Relaxed structures: Hf

The amount of Zr in strained Hf was varied, by putting it in place of one Hf atom in cells of 32, 16 and 8 atoms. In each cell the atoms and the lattice normal to the strained plane relaxed.

Hf (Cmcm), under +0.75% of biaxial strain in the (10-10) plane, relaxed in PBEsol (VASP):
{"group": "Cmcm", "cell": {"a": 3.18, "b": 5.439, "c": 5.027}, "sites": [["Hf", "4c", 0, 0.3321, 0.75]]}

Hf (Cmcm), under +0.75% of biaxial strain in the (10-10) plane, relaxed in LDA (Quantum ESPRESSO):
{"group": "Cmcm", "cell": {"a": 3.18, "b": 5.339, "c": 5.027}, "sites": [["Hf", "4c", 0, 0.3295, 0.75]]}

Hf (Cmcm), under +0.75% of biaxial strain in the (10-10) plane, relaxed in r2SCAN (VASP):
{"group": "Cmcm", "cell": {"a": 3.18, "b": 5.542, "c": 5.027}, "sites": [["Hf", "4c", 0, 0.334, 0.75]]}

Zr substituting for Hf in Hf (Cmcm), under +0.75% of biaxial strain in the (10-10) plane, 3.12% Zr, relaxed in PBEsol (VASP):
{"group": "Imm2", "cell": {"a": 10.054, "b": 12.721, "c": 10.882}, "sites": [["Hf", "2a", 0, 0, 0.2912], ["Hf", "2b", 0, 0.5, 0.2909], ["Hf", "2b", 0, 0.5, 0.7911], ["Hf", "4c", 0.2492, 0.5, 0.4596], ["Hf", "4c", 0.25, 0, 0.4593], ["Hf", "4d", 0, 0.1251, 0.0417], ["Hf", "4d", 0, 0.1255, 0.5403], ["Hf", "4d", 0, 0.2499, 0.291], ["Hf", "4d", 0, 0.2506, 0.7907], ["Hf", "4d", 0, 0.375, 0.0405], ["Hf", "4d", 0, 0.375, 0.5411], ["Hf", "8e", 0.2491, 0.3746, 0.2086], ["Hf", "8e", 0.2499, 0.2496, 0.9589], ["Hf", "8e", 0.25, 0.1248, 0.2093], ["Zr", "2a", 0, 0, 0.7907]]}

Zr substituting for Hf in Hf (Cmcm), under +0.75% of biaxial strain in the (10-10) plane, 6.25% Zr, relaxed in PBEsol (VASP):
{"group": "Fmm2", "cell": {"a": 10.054, "b": 12.721, "c": 10.88}, "sites": [["Hf", "4a", 0, 0, 0.6661], ["Hf", "8b", 0.25, 0.25, 0.3337], ["Hf", "8c", 0, 0.1251, 0.4163], ["Hf", "8c", 0, 0.1256, 0.9155], ["Hf", "8c", 0, 0.2494, 0.6658], ["Hf", "8d", 0.249, 0, 0.8348], ["Hf", "16e", 0.2493, 0.1253, 0.5839], ["Zr", "4a", 0, 0, 0.166]]}

Zr substituting for Hf in Hf (Cmcm), under +0.75% of biaxial strain in the (10-10) plane, 12.5% Zr, relaxed in PBEsol (VASP):
8
Lattice="-3.1803 -5.0268 0 3.1803 -5.0268 0 3.1803 0 5.4497" pbc="T T T"
Hf -1.59 -6.283 0.917
Zr 1.59 -6.283 0.915
Hf 0 -3.77 1.812
Hf 3.18 -3.77 1.812
Hf -0.005 -6.283 3.642
Hf 3.185 -6.283 3.642
Hf 1.59 -3.782 4.53
Hf 4.77 -3.758 4.53

Zr substituting for Hf in Hf (Cmcm), under +0.75% of biaxial strain in the (10-10) plane, 12.5% Zr, relaxed in LDA (Quantum ESPRESSO):
8
Lattice="-3.1803 -5.0268 0 3.1803 -5.0268 0 3.1803 0 5.3501" pbc="T T T"
Hf -1.59 -6.283 0.913
Zr 1.59 -6.283 0.914
Hf 0 -3.77 1.765
Hf 3.18 -3.77 1.765
Hf -0.007 -6.283 3.588
Hf 3.187 -6.283 3.588
Hf 1.59 -3.782 4.433
Hf 4.77 -3.758 4.433

Zr substituting for Hf in Hf (Cmcm), under +0.75% of biaxial strain in the (10-10) plane, 12.5% Zr, relaxed in r2SCAN (VASP):
8
Lattice="-3.1803 -5.0268 0 3.1803 -5.0268 0 3.1803 0 5.563" pbc="T T T"
Hf -1.59 -6.283 0.925
Zr 1.59 -6.283 0.918
Hf 0 -3.77 1.864
Hf 3.18 -3.77 1.864
Hf -0.004 -6.283 3.704
Hf 3.185 -6.283 3.704
Hf 1.59 -3.783 4.637
Hf 4.77 -3.757 4.637
